Monoclinic Cd3HgF8 from first principles

This crystal was derived from CaF2 (Pnma) by replacing Ca by Hg, then replacing 75% of the Hg by Cd in an ordered pattern.

How was it computed?
Our DFT code relaxed the cell in r2SCAN, with our DFT code's soft PAW datasets, plane waves to 500 eV, Gaussian smearing of 0.02 eV. That geometry also served for the hybrid HSE06 (our DFT code). A copy was also relaxed with PBEsol (our DFT code).

Computing times, on virtual CPUs of a shared AMD EPYC server
Method | k-points | One run
r2SCAN (our DFT code) | 5×7×4 | 80 s on 1 CPU
PBEsol (our DFT code) | 5×7×4 | 44 s on 1 CPU
TM (VASP) | 5×7×4 | not given
r2SCAN+SOC (our DFT code) | 5×7×4 | 2 min on 2 CPUs
HSE06 (our DFT code) | 3×4×2 | 56 s on 1 CPU
DD-PBE0 (our DFT code) | 3×4×2 | 71 s on 1 CPU
One run is the wall time to compute the 12-atom cell from scratch, at fixed geometry with those k-points, plus any analysis of its bands, orbitals and charges, which differs between methods. One run of DD-PBE0 (our DFT code) leaves out the run for its permittivity.

Spin-orbit coupling is left out of the properties listed below, though the crystal holds Hg.

Where are the atoms?
The crystal is monoclinic (Pm). Its primitive cell in extended XYZ format, in Å:
12
Lattice="5.8705 0.0005 0 0 0 -3.5807 -0.0002 6.9815 0" pbc="T T T"
F 5.003 6.448 -0.895
F 0.796 0.596 -2.685
F 3.767 2.939 -2.685
F 2.131 3.996 -0.895
F 5.789 2.389 -0.895
F 0.081 4.614 -2.685
F 3.087 5.809 -2.685
F 2.855 1.155 -0.895
Cd 4.432 4.245 -0.895
Cd 1.442 2.743 -2.685
Cd 4.362 0.763 -2.685
Hg 1.478 6.197 -0.895

What does the calculation predict?
Property | r2SCAN | HSE06 | PBEsol
Band gap (eV) | 2.79 | 4.15 | 1.98
Volume per atom (Å³) | 12.23 | n/a | 12.29
Mean static permittivity | 12.3 | n/a | 13.4
Bulk modulus (GPa) | n/a | n/a | 72
Harmonic-mean electron mass (m_e) | 0.358 | n/a | 0.313

In r2SCAN the gap is indirect; the valence edge is mainly F p and Hg d; the conduction edge is mainly Cd s and Hg s. The hybrid DD-PBE0 in our DFT code disagrees on the band gap, giving 5.79 eV.

What is known of its stability?
At 0 K, r2SCAN finds no imaginary vibration at the zone centre.